Relaxed structures: In3SeS

In In3SeS, every In atom was replaced by Al, Sc or Ga. Each began in the structure of In3SeS, and the atoms and the lattice relaxed within its symmetry.

In3SeS (P2/m), relaxed in PBEsol (our DFT code):
{"group": "P2/m", "cell": {"a": 6.971, "b": 3.971, "c": 9.314, "beta": 104.96}, "sites": [["In", "1a", 0, 0, 0], ["In", "1e", 0.5, 0.5, 0], ["In", "2m", 0.2153, 0, 0.6125], ["In", "2n", 0.3031, 0.5, 0.3769], ["S", "2m", 0.4046, 0, 0.2161], ["Se", "2n", 0.0958, 0.5, 0.7838]]}

In3SeS (P2/m), relaxed in vdW-DF3-opt2 (Quantum ESPRESSO):
{"group": "P2/m", "cell": {"a": 7.059, "b": 4.025, "c": 9.44, "beta": 104.87}, "sites": [["In", "1a", 0, 0, 0], ["In", "1e", 0.5, 0.5, 0], ["In", "2m", 0.2157, 0, 0.6134], ["In", "2n", 0.3027, 0.5, 0.3766], ["S", "2m", 0.405, 0, 0.2179], ["Se", "2n", 0.0951, 0.5, 0.7823]]}

In3SeS (P2/m), relaxed in optB88-vdW (VASP):
{"group": "P2/m", "cell": {"a": 7.124, "b": 4.064, "c": 9.534, "beta": 104.81}, "sites": [["In", "1a", 0, 0, 0], ["In", "1e", 0.5, 0.5, 0], ["In", "2m", 0.2161, 0, 0.6142], ["In", "2n", 0.3025, 0.5, 0.3763], ["S", "2m", 0.4051, 0, 0.2191], ["Se", "2n", 0.0948, 0.5, 0.7815]]}

In3SeS (P2/m), relaxed in LDA (CP2K):
{"group": "P2/m", "cell": {"a": 6.927, "b": 3.955, "c": 9.133, "beta": 105.09}, "sites": [["In", "1a", 0, 0, 0], ["In", "1e", 0.5, 0.5, 0], ["In", "2m", 0.2144, 0, 0.6119], ["In", "2n", 0.3035, 0.5, 0.3775], ["S", "2m", 0.4036, 0, 0.2129], ["Se", "2n", 0.0964, 0.5, 0.7876]]}

Al3SeS (P2/m), unstable to distortion according to a learned potential, relaxed in PBEsol (our DFT code):
{"group": "P2/m", "cell": {"a": 6.021, "b": 3.448, "c": 9.272, "beta": 90.31}, "sites": [["Al", "1a", 0, 0, 0], ["Al", "1e", 0.5, 0.5, 0], ["Al", "2m", 0.183, 0, 0.6059], ["Al", "2n", 0.3414, 0.5, 0.3864], ["S", "2m", 0.4988, 0, 0.756], ["Se", "2n", 0.0004, 0.5, 0.7643]]}

Al3SeS (P2/m), unstable to distortion according to a learned potential, relaxed in vdW-DF3-opt2 (Quantum ESPRESSO):
{"group": "P2/m", "cell": {"a": 6.122, "b": 3.492, "c": 9.479, "beta": 90.15}, "sites": [["Al", "1a", 0, 0, 0], ["Al", "1e", 0.5, 0.5, 0], ["Al", "2m", 0.1886, 0, 0.6063], ["Al", "2n", 0.3361, 0.5, 0.3881], ["S", "2m", 0.4961, 0, 0.2511], ["Se", "2n", 0.0044, 0.5, 0.7561]]}

Al3SeS (P2/m), unstable to distortion according to a learned potential, relaxed in r2SCAN+SOC (our DFT code):
{"group": "P2/m", "cell": {"a": 6.133, "b": 3.462, "c": 9.636, "beta": 90.55}, "sites": [["Al", "1a", 0, 0, 0], ["Al", "1e", 0.5, 0.5, 0], ["Al", "2m", 0.1941, 0, 0.392], ["Al", "2n", 0.3307, 0.5, 0.6113], ["S", "2m", 0.4936, 0, 0.7435], ["Se", "2n", 0.0055, 0.5, 0.2491]]}

Al3SeS (P2/m), unstable to distortion according to a learned potential, relaxed in LDA (CP2K):
{"group": "P2/m", "cell": {"a": 6.013, "b": 3.434, "c": 9.173, "beta": 90.38}, "sites": [["Al", "1a", 0, 0, 0], ["Al", "1e", 0.5, 0.5, 0], ["Al", "2m", 0.1849, 0, 0.6063], ["Al", "2n", 0.3402, 0.5, 0.3871], ["S", "2m", 0.4996, 0, 0.2453], ["Se", "2n", 0.0011, 0.5, 0.7634]]}

Sc3SeS (P2/m), relaxed in PBEsol (our DFT code):
{"group": "P2/m", "cell": {"a": 6.294, "b": 3.612, "c": 9.046, "beta": 103.58}, "sites": [["S", "2m", 0.3897, 0, 0.1718], ["Sc", "1a", 0, 0, 0], ["Sc", "1e", 0.5, 0.5, 0], ["Sc", "2m", 0.2357, 0, 0.6395], ["Sc", "2n", 0.3051, 0.5, 0.3524], ["Se", "2n", 0.1034, 0.5, 0.814]]}

Sc3SeS (P2/m), relaxed in vdW-DF3-opt2 (Quantum ESPRESSO):
{"group": "P2/m", "cell": {"a": 6.319, "b": 3.628, "c": 9.119, "beta": 103.5}, "sites": [["S", "2m", 0.3897, 0, 0.1719], ["Sc", "1a", 0, 0, 0], ["Sc", "1e", 0.5, 0.5, 0], ["Sc", "2m", 0.235, 0, 0.6373], ["Sc", "2n", 0.3058, 0.5, 0.3549], ["Se", "2n", 0.1035, 0.5, 0.8142]]}

Sc3SeS (P2/m), relaxed in r2SCAN+SOC (our DFT code):
{"group": "P2/m", "cell": {"a": 6.36, "b": 3.656, "c": 9.179, "beta": 103.43}, "sites": [["S", "2m", 0.3891, 0, 0.1712], ["Sc", "1a", 0, 0, 0], ["Sc", "1e", 0.5, 0.5, 0], ["Sc", "2m", 0.2351, 0, 0.6395], ["Sc", "2n", 0.3045, 0.5, 0.3548], ["Se", "2n", 0.1041, 0.5, 0.8161]]}

Sc3SeS (P2/m), relaxed in LDA (CP2K):
{"group": "P2/m", "cell": {"a": 6.241, "b": 3.58, "c": 8.929, "beta": 103.7}, "sites": [["S", "2m", 0.3903, 0, 0.1723], ["Sc", "1a", 0, 0, 0], ["Sc", "1e", 0.5, 0.5, 0], ["Sc", "2m", 0.2349, 0, 0.6394], ["Sc", "2n", 0.3046, 0.5, 0.3514], ["Se", "2n", 0.1033, 0.5, 0.8135]]}

Ga3SeS (P2/m), relaxed in PBEsol (our DFT code):
{"group": "P2/m", "cell": {"a": 6.499, "b": 3.719, "c": 8.36, "beta": 105.24}, "sites": [["Ga", "1a", 0, 0, 0], ["Ga", "1e", 0.5, 0.5, 0], ["Ga", "2m", 0.216, 0, 0.6045], ["Ga", "2n", 0.3096, 0.5, 0.384], ["S", "2m", 0.403, 0, 0.2124], ["Se", "2n", 0.0942, 0.5, 0.7864]]}

Ga3SeS (P2/m), relaxed in vdW-DF3-opt2 (Quantum ESPRESSO):
{"group": "P2/m", "cell": {"a": 6.594, "b": 3.768, "c": 8.544, "beta": 105.25}, "sites": [["Ga", "1a", 0, 0, 0], ["Ga", "1e", 0.5, 0.5, 0], ["Ga", "2m", 0.2164, 0, 0.6069], ["Ga", "2n", 0.3092, 0.5, 0.3832], ["S", "2m", 0.4044, 0, 0.2173], ["Se", "2n", 0.0932, 0.5, 0.7822]]}

Ga3SeS (P2/m), relaxed in optB88-vdW (VASP):
{"group": "P2/m", "cell": {"a": 6.66, "b": 3.799, "c": 8.698, "beta": 105.17}, "sites": [["Ga", "1a", 0, 0, 0], ["Ga", "1e", 0.5, 0.5, 0], ["Ga", "2m", 0.2179, 0, 0.6091], ["Ga", "2n", 0.3082, 0.5, 0.383], ["S", "2m", 0.4049, 0, 0.221], ["Se", "2n", 0.0928, 0.5, 0.7794]]}

Ga3SeS (P2/m), relaxed in r2SCAN+SOC (our DFT code):
{"group": "P2/m", "cell": {"a": 6.555, "b": 3.746, "c": 8.53, "beta": 105.06}, "sites": [["Ga", "1a", 0, 0, 0], ["Ga", "1e", 0.5, 0.5, 0], ["Ga", "2m", 0.2176, 0, 0.6083], ["Ga", "2n", 0.308, 0.5, 0.3853], ["S", "2m", 0.4041, 0, 0.22], ["Se", "2n", 0.0929, 0.5, 0.7825]]}

Ga3SeS (P2/m), relaxed in HSE06 (our DFT code):
{"group": "P2/m", "cell": {"a": 6.545, "b": 3.731, "c": 8.769, "beta": 104.74}, "sites": [["Ga", "1a", 0, 0, 0], ["Ga", "1e", 0.5, 0.5, 0], ["Ga", "2m", 0.2202, 0, 0.61], ["Ga", "2n", 0.3065, 0.5, 0.3846], ["S", "2m", 0.4052, 0, 0.227], ["Se", "2n", 0.0922, 0.5, 0.7738]]}

Ga3SeS (P2/m), relaxed in LDA (CP2K):
{"group": "P2/m", "cell": {"a": 6.454, "b": 3.696, "c": 8.256, "beta": 105.31}, "sites": [["Ga", "1a", 0, 0, 0], ["Ga", "1e", 0.5, 0.5, 0], ["Ga", "2m", 0.2159, 0, 0.6044], ["Ga", "2n", 0.309, 0.5, 0.3848], ["S", "2m", 0.4026, 0, 0.2106], ["Se", "2n", 0.0953, 0.5, 0.7883]]}

Sc3SeS (P2/m), held on the lattice of In3SeS, relaxed in r2SCAN (our DFT code):
{"group": "P2/m", "cell": {"a": 6.977, "b": 3.995, "c": 9.62, "beta": 104.26}, "sites": [["S", "2m", 0.3824, 0, 0.1641], ["Sc", "1a", 0, 0, 0], ["Sc", "1e", 0.5, 0.5, 0], ["Sc", "2m", 0.2634, 0, 0.6602], ["Sc", "2n", 0.317, 0.5, 0.3482], ["Se", "2n", 0.1056, 0.5, 0.8209]]}

Sc3SeS (P2/m), held on the lattice of In3SeS, relaxed in PBEsol (our DFT code):
{"group": "P2/m", "cell": {"a": 6.972, "b": 3.971, "c": 9.312, "beta": 104.97}, "sites": [["S", "2m", 0.3811, 0, 0.1613], ["Sc", "1a", 0, 0, 0], ["Sc", "1e", 0.5, 0.5, 0], ["Sc", "2m", 0.2645, 0, 0.6707], ["Sc", "2n", 0.3156, 0.5, 0.3318], ["Se", "2n", 0.1007, 0.5, 0.8155]]}

Sc3SeS (P2/m), held on the lattice of In3SeS, relaxed in vdW-DF3-opt2 (Quantum ESPRESSO):
{"group": "P2/m", "cell": {"a": 7.059, "b": 4.025, "c": 9.44, "beta": 104.86}, "sites": [["S", "2m", 0.3808, 0, 0.162], ["Sc", "1a", 0, 0, 0], ["Sc", "1e", 0.5, 0.5, 0], ["Sc", "2m", 0.2669, 0, 0.6673], ["Sc", "2n", 0.3194, 0.5, 0.3384], ["Se", "2n", 0.1021, 0.5, 0.8165]]}

Sc3SeS (P2/m), held on the lattice of In3SeS, relaxed in r2SCAN+SOC (our DFT code):
{"group": "P2/m", "cell": {"a": 6.974, "b": 3.994, "c": 9.613, "beta": 104.27}, "sites": [["S", "2m", 0.3825, 0, 0.1642], ["Sc", "1a", 0, 0, 0], ["Sc", "1e", 0.5, 0.5, 0], ["Sc", "2m", 0.263, 0, 0.6601], ["Sc", "2n", 0.3168, 0.5, 0.3481], ["Se", "2n", 0.1055, 0.5, 0.8207]]}

Sc3SeS (P2/m), held on the lattice of In3SeS, relaxed in LDA (CP2K):
{"group": "P2/m", "cell": {"a": 6.925, "b": 3.955, "c": 9.133, "beta": 105.08}, "sites": [["S", "2m", 0.3809, 0, 0.1605], ["Sc", "1a", 0, 0, 0], ["Sc", "1e", 0.5, 0.5, 0], ["Sc", "2m", 0.2648, 0, 0.6731], ["Sc", "2n", 0.3148, 0.5, 0.3276], ["Se", "2n", 0.1, 0.5, 0.8141]]}
